Relaxed structures: BaCa2Ti2H14

One point defect at a time was put into BaCa2Ti2H14: H vacancy (4-fold site); H vacancy (2-fold site); Ti vacancy. The perfect cell has 38 atoms. Its lattice was held, and the atoms relaxed.

BaCa2Ti2H14 (I4/mmm), relaxed in HSE06:
{"group": "I4/mmm", "cell": {"a": 5.192, "c": 13.585}, "sites": [["Ba", "2a", 0, 0, 0], ["Ca", "4d", 0, 0.5, 0.25], ["H", "4e", 0, 0, 0.2703], ["H", "8j", 0, 0.2611, 0.5], ["H", "16m", 0.2343, 0.2343, 0.359], ["Ti", "4e", 0, 0, 0.404]]}

BaCa2Ti2H14 (I4/mmm), relaxed in PBEsol:
{"group": "I4/mmm", "cell": {"a": 5.128, "c": 13.528}, "sites": [["Ba", "2a", 0, 0, 0], ["Ca", "4d", 0, 0.5, 0.25], ["H", "4e", 0, 0, 0.2688], ["H", "8j", 0, 0.2646, 0.5], ["H", "16m", 0.2369, 0.2369, 0.3585], ["Ti", "4e", 0, 0, 0.404]]}

BaCa2Ti2H14 (I4/mmm), relaxed in r2SCAN:
{"group": "I4/mmm", "cell": {"a": 5.191, "c": 13.646}, "sites": [["Ba", "2a", 0, 0, 0], ["Ca", "4d", 0, 0.5, 0.25], ["H", "4e", 0, 0, 0.2703], ["H", "8j", 0, 0.2608, 0.5], ["H", "16m", 0.2345, 0.2345, 0.3585], ["Ti", "4e", 0, 0, 0.4039]]}

BaCa2Ti2H14 (I4/mmm), relaxed in r2SCAN+rVV10:
{"group": "I4/mmm", "cell": {"a": 5.166, "c": 13.61}, "sites": [["Ba", "2a", 0, 0, 0], ["Ca", "4d", 0, 0.5, 0.25], ["H", "4e", 0, 0, 0.2698], ["H", "8j", 0, 0.2625, 0.5], ["H", "16m", 0.2354, 0.2354, 0.3585], ["Ti", "4e", 0, 0, 0.4038]]}

A neutral H vacancy (4-fold site) in BaCa2Ti2H14 (I4/mmm), 38-atom cell, spin-polarized, relaxed in HSE06:
37
Lattice="5.1923 5.1923 0 5.1923 -5.1923 0 -2.5961 -2.5961 -6.7927" pbc="T T T"
Ti 0.024 0.001 -5.489
Ti 5.226 -0.001 -5.433
H 3.999 -3.981 -4.883
H 1.246 -3.947 -4.869
H -1.197 -1.212 -4.882
H 1.23 -1.216 -4.879
H 3.975 -1.199 -4.859
H 6.44 -1.249 -4.864
H 1.232 1.22 -4.875
H 3.972 1.199 -4.857
H 0.019 0 -3.68
H 5.22 0 -3.604
Ca 2.608 -5.191 -3.399
Ca 0.015 -2.597 -3.398
Ca 5.205 -2.595 -3.394
Ca 2.611 -0.001 -3.395
H 2.624 -2.596 -3.188
H 2.615 2.596 -3.113
H 3.844 -3.845 -1.929
H 1.376 -1.397 -1.936
H 3.842 -1.351 -1.924
H 6.595 -1.384 -1.909
H 1.399 1.385 -1.911
H 3.826 1.38 -1.914
H 6.571 1.398 -1.934
H 3.828 3.816 -1.918
Ti 2.63 -2.597 -1.359
Ti 2.621 2.597 -1.303
Ba 5.187 -5.172 0
H 3.919 -2.597 0
H 6.456 -2.596 0
H 2.302 -1.404 0
H 7.817 -1.232 0
Ba 5.188 -0.02 0
H 2.623 1.234 0
H 7.499 1.401 0
H 3.999 2.597 0

A neutral H vacancy (4-fold site) in BaCa2Ti2H14 (I4/mmm), 38-atom cell, spin-polarized, relaxed in PBEsol:
37
Lattice="5.128 5.128 0 5.128 -5.128 0 -2.564 -2.564 -6.7641" pbc="T T T"
Ti 0.023 0 -5.466
Ti 5.159 0 -5.412
H 3.934 -3.918 -4.855
H -1.198 -1.21 -4.853
H 1.227 -1.217 -4.85
H 1.244 -3.892 -4.835
H 3.915 -1.202 -4.833
H 6.374 -1.238 -4.831
H 1.229 1.218 -4.847
H 3.912 1.202 -4.832
H 0.017 0 -3.642
H 5.15 0 -3.576
Ca 2.578 -5.127 -3.383
Ca 0.013 -2.565 -3.383
Ca 5.142 -2.563 -3.381
Ca 2.577 -0.001 -3.381
H 2.586 -2.564 -3.188
H 2.581 2.564 -3.122
H 3.81 -3.802 -1.933
H 1.348 -1.362 -1.932
H 6.498 -1.354 -1.91
H 3.808 -1.328 -1.93
H 3.791 1.347 -1.914
H 1.366 1.354 -1.911
H 6.479 1.362 -1.931
H 3.793 3.782 -1.917
Ti 2.595 -2.564 -1.352
Ti 2.587 2.564 -1.298
Ba 5.118 -5.105 0
H 3.887 -2.564 0
H 6.356 -2.564 0
H 2.286 -1.352 0
H 7.717 -1.201 0
Ba 5.119 -0.023 0
H 2.587 1.202 0
H 7.419 1.35 0
H 3.964 2.564 0

A neutral H vacancy (4-fold site) in BaCa2Ti2H14 (I4/mmm), 38-atom cell, spin-polarized, relaxed in r2SCAN:
37
Lattice="5.191 5.191 0 5.191 -5.191 0 -2.5955 -2.5955 -6.8228" pbc="T T T"
Ti 0.027 0.001 -5.512
Ti 5.226 -0.001 -5.451
H 3.998 -3.979 -4.898
H 1.247 -3.944 -4.882
H 6.44 -1.251 -4.877
H -1.197 -1.212 -4.896
H 1.231 -1.217 -4.893
H 3.974 -1.199 -4.873
H 1.233 1.221 -4.888
H 3.969 1.199 -4.872
H 0.02 0 -3.696
H 5.221 0 -3.618
Ca 2.609 -5.19 -3.414
Ca 0.015 -2.597 -3.413
Ca 5.204 -2.594 -3.409
Ca 2.61 -0.001 -3.41
H 2.626 -2.595 -3.205
H 2.616 2.595 -3.127
H 1.374 -1.397 -1.951
H 6.569 1.397 -1.95
H 3.845 -3.847 -1.945
H 6.594 -1.384 -1.925
H 3.843 -1.348 -1.941
H 1.399 1.384 -1.926
H 3.827 1.378 -1.93
H 3.829 3.816 -1.934
Ti 2.631 -2.596 -1.372
Ti 2.622 2.596 -1.311
Ba 5.186 -5.168 0
H 3.913 -2.598 0
H 6.458 -2.595 0
H 2.287 -1.415 0
H 7.817 -1.232 0
Ba 5.186 -0.023 0
H 2.625 1.234 0
H 7.477 1.414 0
H 4.002 2.597 0

A neutral H vacancy (4-fold site) in BaCa2Ti2H14 (I4/mmm), 38-atom cell, spin-polarized, relaxed in r2SCAN+rVV10:
37
Lattice="5.1659 5.1659 0 5.1659 -5.1659 0 -2.5829 -2.5829 -6.8051" pbc="T T T"
Ti 0.025 0.001 -5.497
Ti 5.201 -0.001 -5.439
H 3.973 -3.955 -4.885
H 1.245 -3.921 -4.868
H -1.197 -1.211 -4.883
H 1.229 -1.217 -4.879
H 3.948 -1.198 -4.864
H 6.414 -1.249 -4.864
H 1.231 1.22 -4.875
H 3.944 1.198 -4.862
H 0.019 -0.001 -3.68
H 5.193 0 -3.605
Ca 2.596 -5.164 -3.404
Ca 0.014 -2.584 -3.404
Ca 5.178 -2.581 -3.401
Ca 2.597 -0.001 -3.401
H 2.61 -2.582 -3.2
H 2.602 2.582 -3.125
H 3.831 -3.832 -1.942
H 1.361 -1.385 -1.943
H 6.556 -1.372 -1.92
H 3.828 -1.338 -1.937
H 1.386 1.372 -1.922
H 3.812 1.366 -1.926
H 6.531 1.385 -1.941
H 3.814 3.803 -1.93
Ti 2.618 -2.584 -1.366
Ti 2.608 2.584 -1.308
Ba 5.159 -5.143 0
H 3.906 -2.584 0
H 6.417 -2.583 0
H 2.288 -1.392 0
H 7.778 -1.218 0
Ba 5.16 -0.022 0
H 2.611 1.219 0
H 7.457 1.39 0
H 3.991 2.584 0

A neutral H vacancy (2-fold site) in BaCa2Ti2H14 (I4/mmm), 38-atom cell, spin-polarized, relaxed in HSE06:
{"group": "Amm2", "cell": {"a": 7.343, "b": 7.343, "c": 13.585}, "sites": [["Ba", "2a", 0, 0, 0.0103], ["Ba", "2b", 0.5, 0, 0.5106], ["Ca", "8f", 0.2463, 0.2451, 0.7595], ["H", "2a", 0, 0, 0.2795], ["H", "2a", 0, 0, 0.7382], ["H", "2b", 0.5, 0, 0.7764], ["H", "4c", 0.2338, 0, 0.6488], ["H", "4c", 0.2356, 0, 0.3669], ["H", "4c", 0.2641, 0, 0.8669], ["H", "4c", 0.2737, 0, 0.1597], ["H", "4d", 0, 0.2341, 0.649], ["H", "4d", 0, 0.2346, 0.3685], ["H", "4e", 0.5, 0.2262, 0.1593], ["H", "4e", 0.5, 0.2373, 0.8651], ["H", "8f", 0.1304, 0.1304, 0.5086], ["H", "8f", 0.3656, 0.1346, 0.0033], ["Ti", "2a", 0, 0, 0.4125], ["Ti", "2a", 0, 0, 0.6039], ["Ti", "2b", 0.5, 0, 0.0986], ["Ti", "2b", 0.5, 0, 0.911]]}

A neutral H vacancy (2-fold site) in BaCa2Ti2H14 (I4/mmm), 38-atom cell, spin-polarized, relaxed in PBEsol:
{"group": "Amm2", "cell": {"a": 7.252, "b": 7.252, "c": 13.528}, "sites": [["Ba", "2a", 0, 0, 0.0104], ["Ba", "2b", 0.5, 0, 0.5102], ["Ca", "8f", 0.2465, 0.2457, 0.7594], ["H", "2a", 0, 0, 0.2773], ["H", "2a", 0, 0, 0.7395], ["H", "2b", 0.5, 0, 0.7754], ["H", "4c", 0.2365, 0, 0.6494], ["H", "4c", 0.2381, 0, 0.3661], ["H", "4c", 0.2616, 0, 0.8671], ["H", "4c", 0.2707, 0, 0.1582], ["H", "4d", 0, 0.2366, 0.6496], ["H", "4d", 0, 0.2375, 0.3678], ["H", "4e", 0.5, 0.2293, 0.158], ["H", "4e", 0.5, 0.2392, 0.8653], ["H", "8f", 0.1324, 0.1322, 0.5083], ["H", "8f", 0.3648, 0.1353, 0.0053], ["Ti", "2a", 0, 0, 0.4123], ["Ti", "2a", 0, 0, 0.6039], ["Ti", "2b", 0.5, 0, 0.0998], ["Ti", "2b", 0.5, 0, 0.9117]]}

A neutral H vacancy (2-fold site) in BaCa2Ti2H14 (I4/mmm), 38-atom cell, spin-polarized, relaxed in r2SCAN:
{"group": "Amm2", "cell": {"a": 7.341, "b": 7.341, "c": 13.646}, "sites": [["Ba", "2a", 0, 0, 0.0103], ["Ba", "2b", 0.5, 0, 0.5103], ["Ca", "8f", 0.2464, 0.2453, 0.7594], ["H", "2a", 0, 0, 0.279], ["H", "2a", 0, 0, 0.738], ["H", "2b", 0.5, 0, 0.7767], ["H", "4c", 0.2341, 0, 0.6493], ["H", "4c", 0.236, 0, 0.3661], ["H", "4c", 0.264, 0, 0.8666], ["H", "4c", 0.2739, 0, 0.1595], ["H", "4d", 0, 0.2343, 0.6494], ["H", "4d", 0, 0.235, 0.3677], ["H", "4e", 0.5, 0.2261, 0.1593], ["H", "4e", 0.5, 0.2373, 0.8649], ["H", "8f", 0.1303, 0.1302, 0.5083], ["H", "8f", 0.366, 0.1341, 0.0046], ["Ti", "2a", 0, 0, 0.4121], ["Ti", "2a", 0, 0, 0.6039], ["Ti", "2b", 0.5, 0, 0.0992], ["Ti", "2b", 0.5, 0, 0.9114]]}

A neutral H vacancy (2-fold site) in BaCa2Ti2H14 (I4/mmm), 38-atom cell, spin-polarized, relaxed in r2SCAN+rVV10:
{"group": "Amm2", "cell": {"a": 7.306, "b": 7.306, "c": 13.61}, "sites": [["Ba", "2a", 0, 0, 0.0103], ["Ba", "2b", 0.5, 0, 0.5104], ["Ca", "8f", 0.2464, 0.2454, 0.7594], ["H", "2a", 0, 0, 0.2785], ["H", "2a", 0, 0, 0.7385], ["H", "2b", 0.5, 0, 0.7763], ["H", "4c", 0.235, 0, 0.6493], ["H", "4c", 0.237, 0, 0.366], ["H", "4c", 0.2631, 0, 0.8667], ["H", "4c", 0.2727, 0, 0.1593], ["H", "4d", 0, 0.2352, 0.6495], ["H", "4d", 0, 0.236, 0.3677], ["H", "4e", 0.5, 0.2272, 0.159], ["H", "4e", 0.5, 0.2383, 0.8649], ["H", "8f", 0.1312, 0.1311, 0.5083], ["H", "8f", 0.3653, 0.1349, 0.0047], ["Ti", "2a", 0, 0, 0.4121], ["Ti", "2a", 0, 0, 0.604], ["Ti", "2b", 0.5, 0, 0.0994], ["Ti", "2b", 0.5, 0, 0.9114]]}

A neutral Ti vacancy in BaCa2Ti2H14 (I4/mmm), 38-atom cell, relaxed in HSE06:
37
Lattice="5.1923 5.1923 0 5.1923 -5.1923 0 -2.5961 -2.5961 -6.7927" pbc="T T T"
H 1.24 -4.936 -6.658
H 5.25 -1.435 -6.403
Ti -0.004 -0.026 -5.544
Ti 5.198 -0.004 -5.406
H 1.224 1.222 -5.013
H 3.958 1.274 -5.031
H 3.969 -6.389 -4.878
H 3.976 -3.982 -4.927
H 1.22 -1.241 -4.908
H 1.195 -3.958 -4.768
H 3.897 -1.211 -4.844
H 6.415 -1.141 -4.751
H 5.233 -5.148 -3.774
H 5.046 0.059 -3.633
Ca 5.28 -2.683 -3.51
Ca 2.493 0.101 -3.472
Ca 7.779 0.045 -3.296
Ca 5.205 2.601 -3.284
H 2.579 2.563 -3.154
H 3.905 -3.744 -2.201
H 4.072 -1.101 -2.172
H 1.354 -1.205 -2.088
H 6.542 -3.798 -1.965
H 6.385 1.202 -1.988
H 3.61 -1.639 -1.884
H 6.521 -1.446 -1.946
H 8.954 -1.402 -1.924
H 3.749 1.315 -1.932
Ti 2.568 2.558 -1.34
H 7.005 2.202 -0.277
Ba 5.051 -4.967 -0.16
H 7.777 -1.265 -0.067
H 3.959 2.558 -0.065
H 6.41 -2.611 -0.043
Ba 5.271 0.003 -0.01
H 2.566 1.172 -0.042
H 6.524 2.81 -0.006

A neutral Ti vacancy in BaCa2Ti2H14 (I4/mmm), 38-atom cell, relaxed in PBEsol:
37
Lattice="5.128 5.128 0 5.128 -5.128 0 -2.564 -2.564 -6.7641" pbc="T T T"
H 1.315 -4.911 -6.607
H 5.161 -1.367 -6.486
Ti -0.01 -0.016 -5.511
Ti 5.121 0.043 -5.42
H 6.346 -3.905 -4.969
H 3.893 1.305 -4.959
H 3.907 -3.913 -4.891
H 1.211 -1.23 -4.866
H 3.868 -1.205 -4.856
H 3.895 -6.318 -4.849
H 1.186 -3.864 -4.757
H 6.313 -1.149 -4.805
H 5.151 -5.078 -3.715
H 5 0.034 -3.622
Ca 5.209 -2.617 -3.491
Ca 2.479 0.094 -3.451
Ca 7.666 0.048 -3.31
Ca 5.129 2.586 -3.269
H 7.672 -2.575 -3.152
H 3.812 -3.644 -2.172
H 4.002 -1.132 -2.132
H 6.445 -3.752 -1.966
H 1.332 -1.182 -2.043
H 6.298 1.188 -1.981
H 3.62 -1.794 -1.9
H 6.428 -1.396 -1.939
H 8.846 -1.349 -1.916
H 3.715 1.294 -1.926
Ti 7.66 -2.587 -1.327
Ba 5.007 -4.937 -0.15
H 6.992 2.039 -0.249
H 3.92 2.543 -0.054
H 6.313 -2.565 -0.035
H 7.676 -1.217 -0.048
Ba 5.184 0.014 -0.019
H 2.531 1.153 -0.035
H 6.448 2.748 -0.036

A neutral Ti vacancy in BaCa2Ti2H14 (I4/mmm), 38-atom cell, relaxed in r2SCAN:
37
Lattice="5.191 5.191 0 5.191 -5.191 0 -2.5955 -2.5955 -6.8228" pbc="T T T"
H 1.25 -4.918 -6.683
H 5.241 -1.426 -6.447
Ti -0.004 -0.026 -5.564
Ti 5.194 0.006 -5.434
H 3.954 1.283 -5.052
H 1.223 1.223 -5.021
H 3.965 -6.388 -4.891
H 3.972 -3.98 -4.941
H 1.221 -1.242 -4.918
H 3.899 -1.213 -4.858
H 1.196 -3.95 -4.785
H 6.404 -1.141 -4.772
H 5.231 -5.146 -3.785
H 5.039 0.065 -3.658
Ca 5.277 -2.68 -3.522
Ca 2.494 0.101 -3.485
Ca 7.777 0.044 -3.314
Ca 5.202 2.601 -3.301
H 2.578 2.559 -3.164
H 3.898 -3.741 -2.213
H 4.071 -1.099 -2.187
H 1.359 -1.21 -2.101
H 6.539 -3.796 -1.979
H 6.519 -1.446 -1.959
H 6.383 1.2 -2.01
H 3.619 -1.65 -1.91
H 8.952 -1.399 -1.938
H 3.749 1.313 -1.945
Ti 2.568 2.557 -1.344
H 7.009 2.183 -0.267
Ba 5.05 -4.979 -0.159
H 7.775 -1.268 -0.062
H 3.959 2.557 -0.061
H 6.412 -2.614 -0.04
Ba 5.265 0.007 -0.013
H 2.567 1.168 -0.038
H 6.527 2.807 -0.022

A neutral Ti vacancy in BaCa2Ti2H14 (I4/mmm), 38-atom cell, relaxed in r2SCAN+rVV10:
37
Lattice="5.1659 5.1659 0 5.1659 -5.1659 0 -2.5829 -2.5829 -6.8051" pbc="T T T"
H 1.25 -4.905 -6.68
H 5.207 -1.426 -6.44
Ti -0.004 -0.028 -5.546
Ti 5.168 0.007 -5.43
H 1.221 1.221 -5.003
H 3.931 1.284 -5.035
H 3.939 -6.364 -4.879
H 3.948 -3.958 -4.924
H 1.221 -1.242 -4.9
H 1.198 -3.924 -4.784
H 3.877 -1.21 -4.848
H 6.381 -1.14 -4.775
H 5.202 -5.126 -3.764
H 5.027 0.059 -3.649
Ca 5.249 -2.659 -3.512
Ca 2.489 0.098 -3.473
Ca 7.739 0.045 -3.309
Ca 5.179 2.591 -3.294
H 2.569 2.553 -3.161
H 3.87 -3.711 -2.202
H 4.054 -1.091 -2.175
H 1.363 -1.208 -2.083
H 6.504 -3.78 -1.975
H 6.484 -1.432 -1.952
H 6.354 1.198 -2.001
H 3.596 -1.644 -1.902
H 8.915 -1.385 -1.931
H 3.739 1.305 -1.941
Ti 2.558 2.546 -1.34
H 6.96 2.17 -0.278
Ba 5.026 -4.959 -0.155
H 7.739 -1.254 -0.058
H 3.95 2.545 -0.057
H 6.375 -2.601 -0.038
Ba 5.236 0.006 -0.012
H 2.557 1.152 -0.037
H 6.473 2.788 -0.02
